Tetragonal RuCuZn2 from first principles

The starting structure is a calculated one from the Alexandria database (agm003164943).

How was it computed?
The geometry is from r2SCAN (VASP, 500 eV cutoff) under symmetry constraints. Single-point runs followed with PBEsol+SOC (GPAW) and RPA@r2SCAN (VASP). Values from PBEsol (VASP) follow a separate relaxation.

Computing times, on virtual CPUs of a shared Intel Xeon server
Method | k-points | One run
r2SCAN (VASP) | 9×9×10 | not given
r2SCAN (GPAW) | 9×9×10 | 3.4 min on 4 CPUs
PBEsol (VASP) | 9×9×10 | not given
PBEsol+SOC (GPAW) | 9×9×10 | 86 s on 2 CPUs
TPSS (VASP) | 9×9×10 | not given
RPA@r2SCAN (VASP) | n/a | not given
One run is the wall time to compute the 4-atom cell from scratch, at fixed geometry with those k-points, plus any analysis of its bands, orbitals and charges, which differs between methods. The RPA's time for a cell covers about twenty starts of its program, on the primitive cell and several k-meshes, which count as one run.

The RPA's numerical error is about 5 meV per atom in a crystal with a clear gap and 15 in one without, or at times three times that, so it doesn't resolve smaller differences. The Fermi velocity is from interpolated bands, which at times puts it 10 to 20% too low. The density of states is a broadened average over interpolated bands, and can be 20% or more from the value at the Fermi level itself.

Where are the atoms?
Tetragonal, P4/mmm (No. 123), with a = 3.962 Å, c = 3.302 Å
Cu 1c (1/2, 1/2, 0)
Zn 2e (0, 1/2, 1/2)
Ru 1a (0, 0, 0)

What does the calculation predict?
Property | Method and value
Formation energy (eV/atom) | r2SCAN gives −0.131, PBEsol gives −0.095, RPA@r2SCAN gives −0.150
Volume per atom (Å³) | r2SCAN gives 12.96, PBEsol gives 12.78
Density of states at E_F (states/eV per atom) | r2SCAN gives 0.36, PBEsol gives 0.39, PBEsol+SOC gives 0.40
Mean Fermi velocity (10⁵ m/s) | r2SCAN gives 4.9, PBEsol gives 4.5, PBEsol+SOC gives 4.4

It has no band gap in r2SCAN, and the states at the Fermi level are mainly Ru d.

What is known of its stability?
At 0 K, the machine-learned potential PET-OMAD-S finds no imaginary vibration in a supercell of 64 atoms. In RPA@r2SCAN (VASP), at the r2SCAN geometry, another structure, of space group Fm-3m, lies 112 meV/atom higher.